Relaxed structures: WO2F2

The amount of Nb in a sheet of WO2F2 was varied, by putting it in place of one W atom in cells of 35 and 20 atoms. In each cell the atoms and the in-plane lattice relaxed.

A sheet of WO2F2, relaxed in optPBE-vdW (VASP) (doubtful):
5
Lattice="-1.9145 -3.316 0 3.8342 -0.003 0 0 0 16.3831" pbc="T T F"
O 0 0 6.404
F 0.001 -2.211 8.192
F 1.918 -1.108 8.192
W 0 0 8.192
O 0 0 9.98

Nb substituting for W in a sheet of WO2F2, 25% Nb, spin-polarized, relaxed in PBEsol (our DFT code):
20
Lattice="-3.7818 -6.5502 0 7.5625 0.0006 0 0 0 16.3831" pbc="T T F"
O -1.891 -3.275 6.424
O 1.89 -3.275 6.424
O 0 0 6.425
O 3.781 0 6.424
F -1.864 -5.443 8.192
F 1.863 -5.443 8.192
F 0 -4.367 8.192
F 3.781 -4.335 8.192
W -1.891 -3.275 8.192
W 1.89 -3.275 8.192
F 0 -2.215 8.192
F 3.781 -2.183 8.192
F 1.917 -1.107 8.192
F 5.644 -1.107 8.192
Nb 0 0 8.192
W 3.781 0 8.192
O -1.891 -3.275 9.959
O 1.89 -3.275 9.959
O 0 0 9.958
O 3.781 0 9.959

Nb substituting for W in a sheet of WO2F2, 25% Nb, spin-polarized, relaxed in optPBE-vdW (VASP) (doubtful):
20
Lattice="-3.8387 -6.6489 0 7.6773 0.0001 0 0 0 16.3831" pbc="T T F"
O -1.919 -3.324 6.403
O 1.919 -3.324 6.403
O 0 0 6.407
O 3.839 0 6.403
F -1.894 -5.526 8.192
F 1.894 -5.526 8.192
F 0 -4.433 8.192
F 3.839 -4.403 8.192
W -1.919 -3.324 8.192
W 1.919 -3.324 8.192
F 0 -2.246 8.192
F 3.838 -2.216 8.192
F 1.945 -1.123 8.192
F 5.732 -1.123 8.192
Nb 0 0 8.192
W 3.839 0 8.192
O -1.919 -3.324 9.98
O 1.919 -3.324 9.98
O 0 0 9.976
O 3.839 0 9.98

Nb substituting for W in a sheet of WO2F2, 25% Nb, spin-polarized, relaxed in r2SCAN (our DFT code) (doubtful):
20
Lattice="-3.7865 -6.5585 0 7.5739 -0.0005 0 0 0 16.3831" pbc="T T F"
O -1.893 -3.279 6.428
O 1.894 -3.279 6.428
O 0 0 6.432
O 3.787 0 6.428
F -1.87 -5.452 8.192
F 1.871 -5.452 8.192
F 0 -4.373 8.192
F 3.787 -4.346 8.192
W -1.893 -3.279 8.192
W 1.894 -3.279 8.192
F 0 -2.213 8.192
F 3.787 -2.186 8.192
F 1.917 -1.107 8.192
F 5.657 -1.107 8.192
Nb 0 0 8.192
W 3.787 0 8.192
O -1.893 -3.279 9.955
O 1.894 -3.279 9.955
O 0 0 9.951
O 3.787 0 9.955
